Relaxed structures: HfZrS4

Sheets with different numbers of (100) layers were taken from layered HfZrS4, stacked as in the bulk. Indices refer to the conventional cell of the ordered crystal (C2/m). On the hexagonal axes of the simpler crystal in which Zr and Hf aren't told apart, (100) is of the type {0001}. Each sheet stands free in vacuum, and its atoms and in-plane lattice relaxed.

A sheet of HfZrS4 (C2/m), 1 layer, relaxed in rev-vdW-DF2 (VASP):
6
Lattice="6.2998 0 0 0 3.6391 0 0 0 15.9195" pbc="T T F"
S 2.118 0 6.509
S 5.233 1.82 6.504
Zr 0 0 7.96
Hf 3.15 1.82 7.96
S 4.182 0 9.41
S 1.067 1.82 9.416

A sheet of HfZrS4 (C2/m), 2 layers, relaxed in rev-vdW-DF2 (VASP):
12
Lattice="6.2956 0 0 0 3.6366 0 0 0 21.7356" pbc="T T F"
S 2.116 0 6.499
S 5.228 1.818 6.493
Zr 6.294 0 7.951
Hf 3.147 1.818 7.95
S 4.179 0 9.404
S 1.065 1.818 9.41
S 2.081 0 12.326
S 5.263 1.818 12.331
Hf 0 0 13.785
Zr 3.148 1.818 13.785
S 4.214 0 15.243
S 1.031 1.818 15.237
